Relaxed structures: Zr6GaBi2

One point defect at a time was put into Zr6GaBi2: Zr vacancy (12-fold site); Bi vacancy; Zr-on-Bi antisite. The perfect cell has 27 atoms. Its lattice was held, and the atoms relaxed.

A neutral Zr vacancy (12-fold site) in Zr6GaBi2 (P-62m), 27-atom cell, relaxed in r2SCAN:
26
Lattice="7.7114 0 3.9925 -3.8557 6.6782 3.9925 -3.8557 -6.6782 3.9925" pbc="T T T"
Zr -0.917 -1.614 2.014
Zr 1.856 -0.013 2.014
Ga -0.163 0.283 3.848
Zr -2.308 -4.02 3.927
Zr 4.636 -0.011 3.927
Zr 1.509 -2.614 3.97
Zr -3.119 -0.07 4.065
Zr 1.62 2.666 4.065
Zr -2.359 4.085 4.056
Zr -0.929 -1.56 5.888
Zr 1.815 0.025 5.888
Bi -0.002 -4.442 5.972
Bi -3.911 -2.435 6.009
Bi 3.848 -2.219 5.972
Bi -3.843 2.198 5.992
Bi 4.064 2.17 6.009
Bi 0.018 4.427 5.992
Zr -0.914 1.583 6.103
Zr 1.522 -2.636 7.944
Zr -3.054 -0.062 7.977
Ga 0.066 -0.115 7.983
Zr 1.58 2.614 7.977
Ga 3.731 -6.463 8.107
Zr -0.91 1.577 9.871
Zr -0.892 -1.609 10.071
Zr 1.84 -0.032 10.071

A neutral Zr vacancy (12-fold site) in Zr6GaBi2 (P-62m), 27-atom cell, relaxed in PBEsol:
26
Lattice="7.6635 0 3.9153 -3.8318 6.6368 3.9153 -3.8318 -6.6368 3.9153" pbc="T T T"
Ga -0.146 0.253 0.168
Zr -0.912 -1.628 1.986
Zr 1.866 -0.025 1.986
Ga -0.21 0.364 3.711
Zr -2.289 -3.991 3.854
Zr 1.511 -2.617 3.887
Zr 4.601 -0.013 3.854
Zr -3.113 -0.083 3.99
Zr 1.628 2.654 3.99
Zr -2.336 4.047 3.992
Zr -0.93 -1.549 5.733
Zr 1.806 0.031 5.733
Bi 0.001 -4.414 5.855
Bi -3.891 -2.433 5.898
Bi 3.822 -2.208 5.855
Bi -3.824 2.17 5.875
Bi 4.052 2.154 5.898
Bi 0.033 4.397 5.875
Zr -5.835 -0.04 5.989
Zr -0.916 1.586 5.993
Zr 2.952 5.033 5.989
Zr 1.509 -2.614 7.782
Zr -3.026 -0.069 7.821
Ga 0.073 -0.127 7.824
Zr 1.573 2.587 7.821
Zr -0.908 1.573 9.677

A neutral Bi vacancy in Zr6GaBi2 (P-62m), 27-atom cell, relaxed in r2SCAN:
{"group": "R3", "cell": {"a": 13.356, "c": 11.978}, "sites": [["Bi", "3a", 0, 0, 0.1691], ["Bi", "3a", 0, 0, 0.8326], ["Bi", "9b", 0.0005, 0.6657, 0.8333], ["Ga", "9b", 0.0018, 0.3382, 0.9998], ["Zr", "9b", 0.0695, 0.8665, 0.3305], ["Zr", "9b", 0.07, 0.8682, 0.6692], ["Zr", "9b", 0.0724, 0.868, 0.0004], ["Zr", "9b", 0.1577, 0.4132, 0.8313], ["Zr", "9b", 0.1593, 0.4118, 0.502], ["Zr", "9b", 0.1676, 0.4273, 0.1663]]}

A neutral Bi vacancy in Zr6GaBi2 (P-62m), 27-atom cell, relaxed in PBEsol:
{"group": "R3", "cell": {"a": 13.274, "c": 11.746}, "sites": [["Bi", "3a", 0, 0, 0.5], ["Bi", "3a", 0, 0, 0.8351], ["Bi", "9b", 0.0015, 0.6681, 0.8333], ["Ga", "9b", 0.0026, 0.3396, 0.6664], ["Zr", "9b", 0.069, 0.8667, 0.9968], ["Zr", "9b", 0.0696, 0.8682, 0.3363], ["Zr", "9b", 0.0729, 0.868, 0.6672], ["Zr", "9b", 0.1591, 0.4137, 0.4971], ["Zr", "9b", 0.1604, 0.4126, 0.1693], ["Zr", "9b", 0.1708, 0.4314, 0.8332]]}

A neutral Zr-on-Bi antisite in Zr6GaBi2 (P-62m), 27-atom cell, relaxed in r2SCAN:
{"group": "R3", "cell": {"a": 13.356, "c": 11.978}, "sites": [["Bi", "3a", 0, 0, 0.1669], ["Bi", "3a", 0, 0, 0.8258], ["Bi", "9b", 0.0018, 0.6668, 0.8341], ["Ga", "9b", 0.0036, 0.3358, 0.9987], ["Zr", "3a", 0, 0, 0.517], ["Zr", "9b", 0.0651, 0.8681, 0.3365], ["Zr", "9b", 0.0696, 0.8694, 0.9981], ["Zr", "9b", 0.0719, 0.8626, 0.6672], ["Zr", "9b", 0.1592, 0.4119, 0.4992], ["Zr", "9b", 0.1596, 0.4122, 0.8296], ["Zr", "9b", 0.1652, 0.4177, 0.1667]]}

A neutral Zr-on-Bi antisite in Zr6GaBi2 (P-62m), 27-atom cell, relaxed in PBEsol:
{"group": "R3", "cell": {"a": 13.274, "c": 11.746}, "sites": [["Bi", "3a", 0, 0, 0.4935], ["Bi", "3a", 0, 0, 0.8332], ["Bi", "9b", 0.0007, 0.6683, 0.8341], ["Ga", "9b", 0.0033, 0.3357, 0.6654], ["Zr", "3a", 0, 0, 0.1841], ["Zr", "9b", 0.0665, 0.8687, 0.0023], ["Zr", "9b", 0.07, 0.8693, 0.6647], ["Zr", "9b", 0.0728, 0.8637, 0.3343], ["Zr", "9b", 0.1605, 0.4132, 0.1656], ["Zr", "9b", 0.1608, 0.4129, 0.4966], ["Zr", "9b", 0.1664, 0.4202, 0.8334]]}
